Computed properties of Na3NO3Se (Pmn21)

This crystal was derived from Li3NO3S (Pmn21) by replacing Li by Na, then replacing S by Se.

How was it computed?
Structure relaxed by PBEsol in our DFT code. Also run on that structure: the hybrid HSE06@PBE (GPAW). Relaxed separately: the machine-learned potential SevenNet-l3i5.

Computing times, on virtual CPUs of a shared Intel Xeon (Granite Rapids) server
Method | k-points | One run
PBEsol (our DFT code) | 4×4×4 | 1.8 min on 1 CPU
r2SCAN (our DFT code) | 4×4×4 | 57 s on 1 CPU
HSE06@PBE (GPAW) | 2×2×3 | not given
SevenNet-l3i5 | n/a | under 1 s on 1 CPU
One run is the wall time to compute the 16-atom cell from scratch, at fixed geometry with those k-points, plus any analysis of its bands, orbitals and charges, which differs between methods.

Where are the atoms?
The crystal is orthorhombic (Pmn21). Its primitive cell in fractional coordinates:
a, b, c = 7.048, 6.242, 5.506 Å; α, β, γ = 90°, 90°, 90°
Na 0 0.8649 0.524
Na 0.5 0.1351 0.024
Na 0.7414 0.3282 0.5073
Na 0.2586 0.3282 0.5073
Na 0.7586 0.6718 0.0073
Na 0.2414 0.6718 0.0073
N 0.5 0.0857 0.59
N 0 0.9143 0.09
O 0 0.2052 0.6957
O 0.5 0.7948 0.1957
O 0.6923 0.6841 0.5936
O 0.3077 0.6841 0.5936
O 0.8077 0.3159 0.0936
O 0.1923 0.3159 0.0936
Se 0.5 0.8313 0.502
Se 0 0.1687 0.002

What does the calculation predict?
Property | PBEsol | HSE06@PBE | SevenNet-l3i5
Band gap (eV) | 2.42 | 3.92 | n/a
Formation energy (eV/atom) | −1.013 | n/a | −0.993
Volume per atom (Å³) | 15.14 | n/a | 15.78
Bulk modulus (GPa) | 44 | n/a | 40
Harmonic-mean electron mass (m_e) | 0.461 | n/a | n/a
Shear modulus (GPa) | 17 | n/a | 16

In PBEsol the gap is indirect; the valence edge is mainly N p and O p.

What is known of its stability?
At 0 K, PBEsol finds no imaginary vibration at the zone centre.